Relaxed structures from a DFT study of N on O's site in In2O3 (Ia-3)

They can include metastable forms and reference structures, such as a clean host or a free molecule. Learned potentials proposed many of the starting structures, and made any amorphous part.

A periodic cell (In32NO47, charge -1), relaxed in r2SCAN:
80
Lattice="0 0 -10.1568 0 10.1568 0 10.1568 0 0" pbc="T T T"
In 0 10.153 -10.151
In 2.534 2.884 -10.149
O 3.672 1.348 -9.182
O 6.505 3.736 -9.195
O 1.421 6.419 -9.195
O 8.724 8.812 -9.182
O 9.179 1.429 -8.819
O 0.96 3.667 -8.819
O 6.045 6.502 -8.824
O 4.109 8.732 -8.829
O 6.416 0.965 -8.737
O 3.741 4.114 -8.736
O 8.814 6.053 -8.743
O 1.344 9.167 -8.736
In 5.079 2.535 -7.955
In 0 7.625 -7.954
In 2.881 0.004 -7.624
In 7.965 0.01 -7.616
In 2.191 5.079 -7.626
In 7.277 5.08 -7.627
In 0.009 2.534 -7.281
In 5.079 7.624 -7.283
O 1.329 0.963 -6.579
O 8.82 4.116 -6.524
O 3.741 6.048 -6.517
O 6.424 9.186 -6.51
O 4.099 1.436 -6.409
O 6.054 3.659 -6.429
O 0.966 6.498 -6.43
O 9.201 8.757 -6.41
O 8.71 1.355 -6.077
O 1.437 3.747 -6.073
O 6.505 6.423 -6.056
O 3.664 8.813 -6.06
In 5.088 0.006 -5.084
In 7.63 2.89 -5.083
In 0.009 5.062 -5.086
In 5.077 5.076 -5.088
In 2.542 7.265 -5.089
In 7.629 7.966 -5.084
In 0.006 0.048 -5.036
In 2.495 2.174 -5.032
O 6.539 1.34 -4.116
O 3.67 3.736 -4.124
O 8.738 6.42 -4.129
O 1.424 8.753 -4.127
N 0.982 1.415 -3.726
O 9.155 3.694 -3.749
O 6.41 4.115 -3.659
O 1.346 6.014 -3.661
O 4.112 6.497 -3.744
O 6.047 8.723 -3.744
O 3.821 0.941 -3.635
O 8.797 9.16 -3.644
In 5.086 2.531 -2.896
In 0.011 7.61 -2.9
In 2.166 0.037 -2.559
In 2.885 5.056 -2.551
In 7.962 5.081 -2.552
In 7.279 10.153 -2.542
In 0.019 2.515 -2.233
In 5.062 7.627 -2.205
O 8.799 0.95 -1.401
O 1.349 4.116 -1.414
O 6.418 6.051 -1.434
O 9.182 6.503 -1.352
O 3.714 9.193 -1.435
O 6.049 1.425 -1.345
O 4.117 3.647 -1.344
O 0.956 8.72 -1.342
O 8.743 3.726 -0.987
O 3.653 6.416 -0.978
O 6.488 8.812 -0.971
O 1.423 1.334 -0.869
In 5.066 0.008 -0.016
In 7.623 2.192 -0.008
In -0.001 5.076 -0.014
In 5.079 5.075 -0.011
In 7.617 7.277 -0.011
In 2.527 7.962 -0.017

A periodic cell (In32NO47, charge +1), relaxed in r2SCAN:
80
Lattice="0 0 -10.1568 0 10.1568 0 10.1568 0 0" pbc="T T T"
In 2.567 2.888 -10.151
In 5.065 5.084 -10.139
In 7.597 7.288 -10.123
In 2.556 7.946 -10.112
In 10.155 10.118 -10.134
In 5.086 10.156 -10.129
O 3.653 1.346 -9.181
O 6.515 3.744 -9.202
O 1.409 6.428 -9.18
O 8.726 8.808 -9.168
O 9.191 1.437 -8.867
O 0.956 3.653 -8.871
O 6.035 6.507 -8.799
O 4.107 8.746 -8.788
O 6.409 0.981 -8.732
O 3.744 4.115 -8.733
O 8.812 6.047 -8.737
O 1.34 9.182 -8.723
In 5.07 2.541 -7.953
In 10.147 7.63 -7.938
In 2.219 5.12 -7.652
In 2.864 0.02 -7.603
In 7.271 5.087 -7.62
In 7.93 10.137 -7.641
In 10.15 2.549 -7.315
In 5.073 7.631 -7.255
O 1.316 0.98 -6.519
O 8.807 4.126 -6.501
O 3.742 6.073 -6.494
O 6.398 9.191 -6.489
O 4.085 1.453 -6.398
O 6.032 3.67 -6.432
O 0.988 6.552 -6.414
O 9.169 8.736 -6.393
O 8.658 1.338 -6.164
O 1.457 3.795 -6.163
O 6.515 6.423 -6.033
O 3.631 8.837 -6.03
In 7.592 2.828 -5.161
In 5.036 0.012 -5.076
In 10.075 0.082 -5.077
In 2.482 2.276 -5.101
In 0.054 5.078 -5.143
In 5.094 5.094 -5.084
In 2.535 7.315 -5.07
In 7.608 7.952 -5.072
O 6.458 1.336 -4.111
O 9.608 3.153 -4.092
O 3.703 3.758 -4.114
O 8.75 6.308 -4.101
O 1.397 8.933 -4.081
N 0.51 1.977 -3.986
O 6.558 4.076 -3.679
O 1.342 6.075 -3.663
O 4.112 6.511 -3.734
O 6.019 8.74 -3.733
O 3.598 1.007 -3.65
O 8.787 9.145 -3.643
In 5.072 2.542 -2.888
In 10.153 7.621 -2.882
In 2.885 5.085 -2.542
In 7.9 5.162 -2.491
In 2.26 10.066 -2.466
In 7.256 10.147 -2.533
In 5.073 7.619 -2.185
In 0.035 2.493 -1.998
O 8.805 0.934 -1.391
O 6.032 1.419 -1.352
O 4.119 3.662 -1.351
O 1.346 4.119 -1.41
O 6.385 6.066 -1.398
O 3.772 9.161 -1.381
O 9.166 6.526 -1.334
O 0.98 8.696 -1.322
O 8.713 3.749 -1.085
O 1.491 1.275 -0.982
O 3.641 6.414 -0.961
O 6.505 8.817 -0.955
In 7.595 2.194 -0.009
In 10.155 5.106 -0.005

A periodic cell (In32NO47, charge +1, atomic moments summing to 1.5 μB), relaxed in r2SCAN:
80
Lattice="0 0 -10.1568 0 10.1568 0 10.1568 0 0" pbc="T T T"
In 7.605 2.192 -10.151
In 7.613 7.268 -10.151
In 0.001 5.091 -10.144
In 2.552 7.953 -10.142
In 5.085 10.151 -10.149
O 3.628 1.336 -9.204
O 6.504 3.737 -9.194
O 1.425 6.428 -9.185
O 8.735 8.811 -9.194
O 9.196 1.417 -8.83
O 0.971 3.642 -8.832
O 6.046 6.5 -8.816
O 4.107 8.736 -8.81
O 6.413 0.97 -8.732
O 3.736 4.108 -8.741
O 8.817 6.045 -8.727
O 1.336 9.213 -8.735
In 5.075 2.545 -7.977
In 0 7.617 -7.966
In 2.205 5.09 -7.633
In 7.274 5.074 -7.621
In 7.95 10.144 -7.632
In 2.883 10.151 -7.617
In 10.149 2.543 -7.284
In 5.079 7.613 -7.278
O 1.334 0.967 -6.46
O 8.813 4.102 -6.495
O 3.743 6.046 -6.505
O 6.417 9.181 -6.504
O 4.114 1.419 -6.437
O 6.039 3.65 -6.427
O 0.977 6.517 -6.423
O 9.168 8.71 -6.425
O 8.726 1.33 -6.061
O 1.429 3.752 -6.078
O 6.509 6.414 -6.052
O 3.647 8.819 -6.047
In 2.608 2.263 -5.132
In 7.601 2.867 -5.1
In 0.008 5.089 -5.1
In 5.097 5.09 -5.08
In 2.55 7.272 -5.084
In 7.602 7.942 -5.074
In 5.076 10.145 -5.087
In 10.109 10.102 -5.105
O 6.484 1.335 -4.113
O 3.691 3.755 -4.109
O 8.735 6.394 -4.109
O 1.424 8.835 -4.102
N 0.947 1.514 -3.821
O 9.223 3.611 -3.751
O 3.705 0.972 -3.662
O 6.452 4.101 -3.662
O 1.345 6.054 -3.662
O 4.114 6.508 -3.739
O 6.038 8.73 -3.738
O 8.804 9.159 -3.647
In 5.09 2.546 -2.877
In 10.154 7.602 -2.875
In 2.888 5.087 -2.541
In 7.957 5.087 -2.536
In 2.25 10.087 -2.531
In 7.263 10.148 -2.54
In 5.091 7.604 -2.193
In 10.116 2.586 -2.138
O 8.814 0.975 -1.433
O 1.338 4.122 -1.42
O 6.422 6.041 -1.424
O 3.756 9.171 -1.412
O 6.045 1.418 -1.343
O 4.11 3.656 -1.35
O 9.188 6.499 -1.338
O 0.98 8.725 -1.339
O 1.43 1.34 -1.076
O 8.72 3.747 -0.964
O 3.655 6.418 -0.968
O 6.507 8.812 -0.966
In 2.547 2.891 -0.016
In 5.079 5.079 -0.001
In 10.147 10.144 -0.018

A periodic cell (In32NO47, charge +3, atomic moments summing to 1.5 μB), relaxed in r2SCAN:
80
Lattice="0 0 -10.1568 0 10.1568 0 10.1568 0 0" pbc="T T T"
In 7.565 2.196 -10.151
In 2.582 2.898 -10.147
In 5.05 5.102 -10.132
In 10.149 5.14 -10.142
In 7.58 7.291 -10.111
In 2.565 7.954 -10.11
In 5.096 10.146 -10.131
In 10.151 10.104 -10.136
O 3.639 1.337 -9.198
O 6.509 3.755 -9.201
O 1.416 6.434 -9.187
O 8.726 8.811 -9.184
O 9.191 1.44 -8.855
O 0.951 3.652 -8.854
O 6.035 6.505 -8.794
O 4.109 8.744 -8.794
O 6.413 0.979 -8.732
O 3.733 4.114 -8.732
O 8.81 6.033 -8.709
O 1.335 9.212 -8.708
In 5.071 2.545 -8.008
In 10.151 7.624 -7.988
In 2.228 5.127 -7.651
In 2.883 0.006 -7.614
In 7.262 5.087 -7.613
In 7.917 10.122 -7.65
In 10.147 2.549 -7.302
In 5.071 7.624 -7.264
O 4.151 1.418 -6.453
O 5.987 3.677 -6.458
O 3.747 6.061 -6.487
O 6.397 9.187 -6.487
O 1.352 1.007 -6.406
O 8.786 4.086 -6.394
O 1.017 6.589 -6.446
O 9.132 8.663 -6.442
O 8.716 1.3 -6.094
O 1.424 3.795 -6.092
O 6.519 6.414 -6.033
O 3.624 8.835 -6.034
In 2.679 2.323 -5.232
In 7.456 2.766 -5.241
In 0.03 5.212 -5.212
In 10.111 10.042 -5.204
In 5.111 5.118 -5.071
In 2.564 7.302 -5.068
In 7.581 7.948 -5.069
In 5.031 10.13 -5.07
O 6.423 1.318 -4.111
O 3.724 3.772 -4.11
O 8.744 6.325 -4.091
O 1.401 8.921 -4.087
N 0.443 2.06 -3.99
O 9.719 3.011 -4.022
O 3.55 1.041 -3.693
O 6.598 4.047 -3.698
O 1.326 6.067 -3.679
O 4.114 6.515 -3.726
O 6.029 8.732 -3.726
O 8.816 9.175 -3.675
In 5.074 2.545 -2.865
In 10.151 7.622 -2.857
In 2.886 5.105 -2.539
In 7.857 5.202 -2.485
In 2.288 10.044 -2.481
In 7.258 10.141 -2.538
In 5.071 7.624 -2.174
In -0.001 2.539 -1.775
O 8.819 0.954 -1.41
O 6.042 1.416 -1.354
O 4.106 3.673 -1.353
O 1.328 4.13 -1.411
O 6.362 6.075 -1.39
O 3.784 9.17 -1.387
O 9.152 6.535 -1.324
O 0.99 8.71 -1.323
O 8.662 3.791 -1.059
O 1.491 1.29 -1.036
O 3.627 6.421 -0.963
O 6.518 8.825 -0.962

A periodic cell (In32NO47, atomic moments summing to 0.7 μB), relaxed in r2SCAN:
80
Lattice="0 0 -10.1568 0 10.1568 0 10.1568 0 0" pbc="T T T"
O 3.661 1.343 -9.195
O 6.503 3.735 -9.195
O 1.423 6.418 -9.19
O 8.726 8.811 -9.186
O 9.183 1.423 -8.828
O 0.969 3.653 -8.832
O 6.045 6.501 -8.822
O 4.111 8.732 -8.82
O 6.417 0.967 -8.735
O 3.739 4.11 -8.738
O 8.815 6.048 -8.737
O 1.341 9.178 -8.745
In 5.079 2.538 -7.965
In 10.156 7.619 -7.962
In 2.88 0.001 -7.633
In 7.957 0.001 -7.622
In 2.198 5.087 -7.63
In 7.274 5.079 -7.625
In 10.153 2.543 -7.294
In 5.079 7.619 -7.28
O 1.331 0.974 -6.565
O 8.814 4.111 -6.516
O 3.74 6.051 -6.509
O 6.417 9.188 -6.505
O 4.109 1.424 -6.42
O 6.045 3.656 -6.429
O 0.972 6.516 -6.422
O 9.19 8.736 -6.42
O 8.719 1.347 -6.065
O 1.425 3.758 -6.079
O 6.506 6.421 -6.054
O 3.648 8.818 -6.056
In 0 0.004 -5.093
In 2.54 2.217 -5.108
In 7.613 2.881 -5.09
In 0.001 5.079 -5.093
In 5.085 5.083 -5.085
In 2.543 7.275 -5.082
In 7.616 7.962 -5.082
In 5.068 10.151 -5.081
O 6.489 1.339 -4.117
O 3.672 3.741 -4.124
O 8.732 6.413 -4.119
O 1.439 8.823 -4.095
N 0.934 1.515 -3.794
O 9.188 3.649 -3.76
O 6.425 4.108 -3.66
O 1.341 6.047 -3.662
O 4.111 6.502 -3.742
O 6.039 8.731 -3.742
O 8.807 9.174 -3.658
O 3.719 0.957 -3.641
In 5.076 2.539 -2.89
In 10.154 7.614 -2.89
In 2.881 5.071 -2.55
In 7.963 5.077 -2.55
In 2.212 10.131 -2.517
In 7.273 10.154 -2.546
In 10.15 2.551 -2.171
In 5.082 7.61 -2.199
O 8.806 0.96 -1.413
O 1.347 4.117 -1.414
O 6.423 6.041 -1.43
O 3.741 9.174 -1.419
O 6.042 1.42 -1.35
O 4.11 3.651 -1.349
O 9.186 6.501 -1.348
O 0.965 8.72 -1.341
O 1.442 1.317 -0.969
O 8.73 3.738 -0.976
O 3.655 6.414 -0.976
O 6.502 8.811 -0.974
In 7.611 2.191 -0.006
In 2.544 2.882 -0.004
In 0 5.083 -0.003
In 5.08 5.075 -0.008
In 7.616 7.271 -0.005
In 2.541 7.95 0
In 10.151 10.146 0
In 5.083 10.153 -0.003

A periodic cell (In32NO47, charge +2, atomic moments summing to 0.8 μB), relaxed in r2SCAN:
80
Lattice="0 0 -10.1568 0 10.1568 0 10.1568 0 0" pbc="T T T"
In 10.149 5.125 -10.153
In 5.055 5.095 -10.127
In 7.585 7.293 -10.106
In 2.558 7.955 -10.106
In 10.151 10.12 -10.15
In 5.087 10.155 -10.123
O 3.631 1.343 -9.191
O 6.515 3.753 -9.198
O 1.408 6.437 -9.181
O 8.73 8.814 -9.177
O 9.192 1.442 -8.875
O 0.949 3.653 -8.872
O 6.036 6.506 -8.788
O 4.104 8.749 -8.785
O 6.408 0.985 -8.731
O 3.733 4.113 -8.734
O 8.811 6.04 -8.716
O 1.334 9.212 -8.719
In 5.065 2.545 -7.976
In 10.15 7.634 -7.953
In 2.221 5.125 -7.653
In 2.867 0.017 -7.598
In 7.272 5.084 -7.606
In 7.923 10.13 -7.647
In 10.149 2.546 -7.314
In 5.07 7.629 -7.255
O 1.324 0.997 -6.453
O 3.745 6.066 -6.489
O 6.398 9.187 -6.487
O 4.108 1.441 -6.42
O 6.017 3.669 -6.44
O 8.803 4.102 -6.428
O 0.999 6.566 -6.424
O 9.151 8.706 -6.409
O 8.678 1.32 -6.149
O 1.446 3.795 -6.141
O 6.518 6.416 -6.028
O 3.627 8.838 -6.029
In 7.534 2.79 -5.191
In 0.057 5.128 -5.161
In 2.576 2.304 -5.143
In 5.104 5.104 -5.077
In 2.548 7.308 -5.069
In 7.596 7.944 -5.067
In 10.073 10.15 -5.113
In 5.036 10.152 -5.073
O 6.448 1.324 -4.106
N 0.509 1.978 -4.064
O 9.708 3.019 -4.082
O 3.722 3.767 -4.104
O 8.753 6.304 -4.093
O 1.396 8.917 -4.083
O 3.595 1.017 -3.664
O 6.583 4.059 -3.684
O 1.34 6.067 -3.665
O 4.116 6.514 -3.728
O 6.02 8.734 -3.727
O 8.79 9.139 -3.644
In 5.078 2.542 -2.872
In 10.156 7.615 -2.867
In 2.893 5.098 -2.537
In 7.866 5.198 -2.485
In 2.281 10.046 -2.487
In 7.253 10.139 -2.532
In 5.068 7.626 -2.175
In 0.006 2.537 -1.935
O 8.819 0.961 -1.425
O 1.329 4.126 -1.424
O 6.367 6.077 -1.385
O 3.775 9.168 -1.377
O 6.039 1.418 -1.348
O 4.112 3.669 -1.348
O 9.154 6.536 -1.323
O 0.987 8.708 -1.323
O 1.474 1.302 -1.062
O 8.686 3.776 -1.088
O 3.631 6.42 -0.956
O 6.509 8.824 -0.951
In 7.581 2.201 -0.005
In 2.566 2.893 -0.001

A periodic cell (In64NO95, charge -1), relaxed in r2SCAN:
160
Lattice="-10.1568 -10.1568 0 -10.1568 0 -10.1568 0 -10.1568 -10.1568" pbc="T T T"
O -11.58 -11.502 -19.339
O -14.263 -13.812 -18.97
O -16.572 -16.205 -18.888
In -13.036 -15.237 -17.772
In -12.344 -10.155 -17.767
In -15.232 -12.696 -17.429
In -10.149 -7.624 -17.433
O -16.57 -14.265 -16.662
O -13.891 -11.132 -16.658
O -8.834 -9.192 -16.731
O -16.217 -18.882 -16.562
O -14.258 -16.661 -16.576
O -11.112 -11.565 -16.56
O -18.88 -16.561 -16.222
O -13.806 -13.896 -16.201
O -11.612 -8.806 -16.228
In -12.687 -17.433 -15.234
In -15.233 -15.24 -15.234
In -17.769 -13.044 -15.233
In -12.685 -12.354 -15.231
In -15.227 -10.16 -15.231
In -10.151 -10.114 -15.187
In -7.659 -7.977 -15.186
In -10.15 -5.088 -15.235
O -13.773 -18.977 -14.267
O -16.642 -16.573 -14.269
O -11.577 -13.91 -14.269
O -8.734 -11.562 -14.271
O -13.807 -8.818 -14.258
O -11.118 -16.67 -13.891
O -16.202 -13.814 -13.892
O -14.273 -11.585 -13.891
N -9.171 -8.743 -13.876
O -11.159 -6.463 -13.9
O -13.884 -16.205 -13.811
O -18.966 -14.268 -13.808
O -8.813 -14.302 -13.806
O -11.519 -11.16 -13.794
O -6.332 -9.214 -13.781
In -15.224 -17.781 -13.043
In -10.145 -12.702 -13.041
In -17.429 -15.254 -12.697
In -12.346 -15.24 -12.696
In -13.033 -10.164 -12.687
In -2.877 -10.16 -12.694
In -7.984 -10.122 -12.705
In -12.352 -5.078 -12.695
In -15.235 -12.702 -12.351
In -5.088 -12.688 -12.351
In -10.136 -7.64 -12.38
In -10.153 -17.781 -12.348
O -11.488 -19.353 -11.581
O -8.812 -16.213 -11.579
O -13.891 -14.272 -11.579
O -16.576 -11.131 -11.579
O -6.436 -11.122 -11.581
O -8.807 -6.037 -11.562
O -11.124 -13.82 -11.498
O -19.342 -11.587 -11.5
O -9.197 -11.594 -11.482
O -11.518 -9.203 -11.547
O -14.274 -8.736 -11.493
O -4.096 -8.732 -11.493
O -6.038 -6.513 -11.491
O -11.127 -3.652 -11.495
O -11.58 -16.583 -11.125
O -16.656 -13.901 -11.125
O -6.504 -13.897 -11.122
O -13.817 -11.507 -11.118
O -3.657 -11.498 -11.123
O -11.569 -6.432 -11.133
O -8.735 -8.822 -11.017
In -7.616 -17.435 -10.151
In -10.153 -15.238 -10.157
In -12.692 -13.043 -10.157
In -17.772 -12.362 -10.156
In -7.626 -12.348 -10.161
In -15.234 -10.16 -10.152
In -5.085 -10.153 -10.163
In -12.692 -7.964 -10.155
In -2.534 -7.969 -10.154
In -15.233 -5.08 -10.155
In -10.156 -5.084 -10.157
In -5.076 -5.086 -10.156
In -12.694 -2.882 -10.155
In -10.151 -0.006 -10.152
In -10.158 -10.16 -10.144
In -7.619 -7.275 -10.142
O -8.73 -13.898 -9.186
O -11.586 -11.505 -9.176
O -16.656 -8.817 -9.188
O -6.484 -8.813 -9.171
O -13.809 -6.422 -9.186
O -3.647 -6.422 -9.185
O -8.732 -3.739 -9.184
O -9.188 -16.661 -8.826
O -14.266 -13.814 -8.814
O -16.201 -11.585 -8.815
O -6.044 -11.586 -8.818
O -11.134 -8.734 -8.796
O -0.966 -8.735 -8.828
O -9.191 -6.494 -8.798
O -11.496 -14.268 -8.733
O -8.814 -11.137 -8.712
O -13.897 -9.189 -8.724
O -3.733 -9.195 -8.731
O -6.414 -6.048 -8.724
O -11.497 -4.11 -8.728
O -8.809 -0.985 -8.743
In -10.155 -12.701 -7.956
In -5.067 -7.622 -7.954
In -15.241 -7.623 -7.948
In -10.154 -2.535 -7.948
In -7.961 -15.238 -7.616
In -17.434 -10.155 -7.613
In -12.352 -10.155 -7.611
In -7.267 -10.16 -7.618
In -7.962 -5.08 -7.615
In -2.879 -5.08 -7.615
In -10.151 -7.624 -7.271
In -5.078 -2.54 -7.271
O -13.89 -11.127 -6.501
O -8.807 -9.194 -6.498
O -11.494 -6.052 -6.502
O -1.336 -6.043 -6.514
O -6.417 -4.116 -6.501
O -9.185 -13.803 -6.414
O -11.123 -11.583 -6.415
O -6.04 -8.736 -6.412
O -4.108 -6.501 -6.416
O -9.19 -3.669 -6.421
O -6.494 -1.348 -6.051
O -6.499 -11.499 -6.044
O -11.571 -8.819 -6.041
O -8.726 -6.429 -6.043
O -3.652 -3.738 -6.046
In -12.692 -12.353 -5.075
In -15.229 -10.153 -5.075
In -10.152 -10.161 -5.076
In -7.613 -7.968 -5.074
In -2.532 -7.271 -5.075
In -10.151 -5.089 -5.075
In -5.077 -5.081 -5.075
In -7.616 -2.893 -5.077
O -8.725 -11.5 -4.109
O -6.5 -6.428 -4.108
O -1.419 -3.727 -4.11
O -9.183 -8.737 -3.733
O -6.043 -3.662 -3.733
O -4.098 -1.434 -3.734
O -11.488 -11.125 -3.65
O -6.417 -9.194 -3.649
O -3.75 -6.046 -3.647
In -10.153 -12.701 -2.883
In -5.075 -7.622 -2.88
In -7.958 -10.163 -2.537
In -7.27 -5.087 -2.536
O -3.737 -4.108 -1.422
O -6.045 -6.507 -1.338
O -8.726 -8.822 -0.968

A periodic cell (In64NO95, charge +1), relaxed in r2SCAN:
160
Lattice="-10.1568 -10.1568 0 -10.1568 0 -10.1568 0 -10.1568 -10.1568" pbc="T T T"
O -11.562 -11.506 -19.363
O -14.263 -13.818 -18.971
O -16.565 -16.214 -18.919
In -13.029 -15.238 -17.769
In -12.36 -10.181 -17.833
In -10.158 -7.615 -17.512
In -15.227 -12.7 -17.425
O -16.566 -14.267 -16.679
O -13.891 -11.131 -16.678
O -8.839 -9.178 -16.705
O -16.233 -18.87 -16.57
O -14.262 -16.662 -16.587
O -11.118 -11.562 -16.576
O -18.859 -16.536 -16.342
O -11.645 -8.82 -16.348
O -13.801 -13.899 -16.201
In -10.225 -10.062 -15.252
In -7.684 -7.896 -15.273
In -12.702 -17.436 -15.239
In -15.234 -15.236 -15.244
In -10.15 -15.22 -15.237
In -17.761 -13.047 -15.246
In -12.689 -12.345 -15.248
In -15.225 -10.165 -15.242
In -5.119 -10.147 -15.247
O -13.864 -18.977 -14.279
O -16.662 -16.569 -14.281
O -11.572 -13.883 -14.275
O -8.746 -11.366 -14.252
O -13.792 -8.824 -14.275
O -10.7 -7.014 -14.25
N -9.633 -8.192 -14.139
O -11.121 -16.655 -13.916
O -16.211 -13.817 -13.897
O -14.26 -11.583 -13.897
O -13.896 -16.212 -13.818
O -18.978 -14.311 -13.832
O -8.799 -14.201 -13.816
O -11.504 -11.108 -13.813
O -6.559 -9.162 -13.819
In -15.263 -17.77 -13.053
In -10.172 -12.665 -13.047
In -17.433 -15.247 -12.699
In -12.356 -15.23 -12.716
In -13.036 -10.166 -12.687
In -2.892 -10.168 -12.719
In -7.901 -10.24 -12.627
In -12.399 -5.01 -12.65
In -10.152 -17.778 -12.383
In -15.237 -12.699 -12.362
In -5.073 -12.7 -12.354
In -10.119 -7.668 -12.155
O -11.502 -19.352 -11.633
O -8.804 -16.203 -11.633
O -13.897 -14.267 -11.59
O -6.382 -11.157 -11.554
O -16.571 -11.129 -11.589
O -11.131 -13.799 -11.515
O -19.336 -11.599 -11.518
O -9.174 -11.605 -11.477
O -11.495 -9.222 -11.514
O -14.25 -8.737 -11.5
O -4.13 -8.741 -11.525
O -6.057 -6.507 -11.498
O -8.815 -6.048 -11.536
O -11.13 -3.652 -11.492
O -11.581 -16.577 -11.161
O -11.594 -6.416 -11.225
O -16.668 -13.901 -11.134
O -6.5 -13.903 -11.128
O -13.812 -11.5 -11.125
O -3.64 -11.502 -11.131
O -8.666 -8.882 -11.123
In -7.608 -17.437 -10.198
In -15.234 -15.23 -10.164
In -10.156 -15.238 -10.199
In -12.699 -13.045 -10.165
In -17.768 -12.351 -10.161
In -15.237 -10.162 -10.157
In -2.542 -7.958 -10.199
In -15.237 -5.086 -10.153
In -7.598 -12.376 -10.128
In -10.154 -10.199 -10.113
In -5.061 -10.161 -10.149
In -12.708 -7.976 -10.14
In -7.589 -7.27 -10.129
In -10.146 -5.057 -10.137
In -12.702 -2.872 -10.135
O -8.746 -13.897 -9.209
O -11.594 -11.509 -9.167
O -16.654 -8.81 -9.203
O -6.5 -8.823 -9.186
O -13.785 -6.418 -9.2
O -3.654 -6.422 -9.207
O -8.721 -3.731 -9.174
O -9.184 -16.659 -8.888
O -0.968 -8.736 -8.889
O -11.495 -14.277 -8.754
O -14.27 -13.807 -8.82
O -16.208 -11.576 -8.814
O -6.037 -11.584 -8.81
O -3.735 -9.181 -8.759
O -11.118 -8.728 -8.812
O -9.192 -6.511 -8.818
O -8.815 -0.963 -8.76
O -8.809 -11.146 -8.714
O -13.901 -9.193 -8.721
O -6.41 -6.039 -8.722
O -11.49 -4.107 -8.731
In -10.171 -12.711 -7.96
In -15.239 -7.62 -7.96
In -5.072 -7.622 -7.972
In -10.141 -2.52 -7.952
In -7.938 -15.214 -7.681
In -12.365 -10.161 -7.601
In -7.268 -10.16 -7.609
In -17.447 -10.141 -7.634
In -7.951 -5.07 -7.607
In -2.883 -5.075 -7.644
In -10.152 -7.621 -7.259
In -5.083 -2.533 -7.281
O -13.91 -11.13 -6.496
O -8.814 -9.191 -6.502
O -11.488 -6.051 -6.504
O -1.346 -6.041 -6.526
O -6.414 -4.092 -6.497
O -9.168 -13.791 -6.438
O -11.141 -11.606 -6.41
O -6.034 -8.732 -6.423
O -4.116 -6.493 -6.438
O -9.176 -3.633 -6.411
O -3.642 -3.74 -6.053
O -6.523 -1.328 -6.054
O -6.499 -11.497 -6.045
O -11.585 -8.83 -6.033
O -8.717 -6.411 -6.038
In -10.103 -15.259 -5.163
In -2.547 -7.332 -5.177
In -12.703 -12.379 -5.078
In -10.153 -10.181 -5.082
In -7.601 -7.961 -5.082
In -5.056 -5.071 -5.092
In -7.621 -2.842 -5.075
O -8.73 -11.52 -4.117
O -6.439 -6.418 -4.12
O -1.407 -3.87 -4.112
O -9.183 -8.745 -3.759
O -11.507 -11.199 -3.66
O -6.407 -9.186 -3.66
O -3.583 -6.083 -3.691
O -6.027 -3.651 -3.749
O -4.132 -1.423 -3.75
In -10.132 -12.732 -2.892
In -5.045 -7.63 -2.893
In -7.951 -10.167 -2.558
In -7.259 -5.07 -2.56
O -6.018 -6.501 -1.371
O -3.758 -4.098 -1.41
O -8.725 -8.82 -1.004
In -10.151 -10.159 -0.041
